Relaxed structures: NbTe2

In a sheet of NbTe2, one Nb atom in 12 was replaced by Sb or Ta. All runs used one cell of 36 atoms, in which the atoms and the in-plane lattice relaxed.

Sb substituting for Nb in a sheet of NbTe2, 1 in 12, relaxed in PBE (VASP):
36
Lattice="0 12.9005 0 -11.1721 -6.4502 0 0 0 16.603" pbc="T T F"
Te -2.046 -1.181 6.382
Te -5.649 -1.11 6.441
Te -9.309 -1.003 6.441
Te -7.386 2.113 6.441
Te 0 2.363 6.382
Te -9.126 5.269 6.382
Te -5.523 5.34 6.441
Te -1.863 5.448 6.441
Te -3.786 8.563 6.441
Te -7.505 -4.333 6.543
Te -3.667 2.117 6.543
Te 0 8.666 6.543
Nb -5.569 -3.215 8.302
Nb -9.374 -3.098 8.302
Nb -3.802 -0.119 8.302
Nb -7.448 0 8.302
Sb 0 0 8.302
Nb -9.168 3.217 8.302
Nb -5.603 3.235 8.302
Nb -1.798 3.353 8.302
Nb -7.37 6.331 8.302
Nb 0 6.43 8.302
Nb -3.724 6.45 8.302
Nb -2.005 9.667 8.302
Te -7.505 -4.333 10.06
Te -3.667 2.117 10.06
Te 0 8.666 10.06
Te -2.046 -1.181 10.221
Te -5.649 -1.11 10.162
Te -9.309 -1.003 10.162
Te -7.386 2.113 10.162
Te 0 2.363 10.221
Te -9.126 5.269 10.221
Te -5.523 5.34 10.162
Te -1.863 5.448 10.162
Te -3.786 8.563 10.162

Ta substituting for Nb in a sheet of NbTe2, 1 in 12, relaxed in PBE (VASP):
36
Lattice="0 12.7781 0 -11.0661 -6.389 0 0 0 16.603" pbc="T T F"
Te -5.552 -1.077 6.441
Te -9.223 -1.042 6.441
Te -7.357 2.119 6.441
Te -5.514 5.312 6.441
Te -1.843 5.347 6.441
Te -3.709 8.508 6.441
Te -7.379 -4.26 6.454
Te -1.862 -1.075 6.497
Te -3.687 2.129 6.454
Te 0 2.15 6.497
Te -9.204 5.314 6.497
Te 0 8.521 6.454
Nb -5.541 -3.199 8.302
Nb -9.179 -3.132 8.302
Nb -7.377 0 8.302
Nb -3.764 0.006 8.302
Ta 0 0 8.302
Nb -9.189 3.126 8.302
Nb -5.525 3.19 8.302
Nb -1.887 3.257 8.302
Nb -7.302 6.395 8.302
Nb -3.689 6.389 8.302
Nb 0 6.398 8.302
Nb -1.877 9.515 8.302
Te -7.379 -4.26 10.149
Te -1.862 -1.075 10.106
Te -3.687 2.129 10.149
Te 0 2.15 10.106
Te -9.204 5.314 10.106
Te 0 8.521 10.149
Te -5.552 -1.077 10.162
Te -9.223 -1.042 10.162
Te -7.357 2.119 10.162
Te -5.514 5.312 10.162
Te -1.843 5.347 10.162
Te -3.709 8.508 10.162
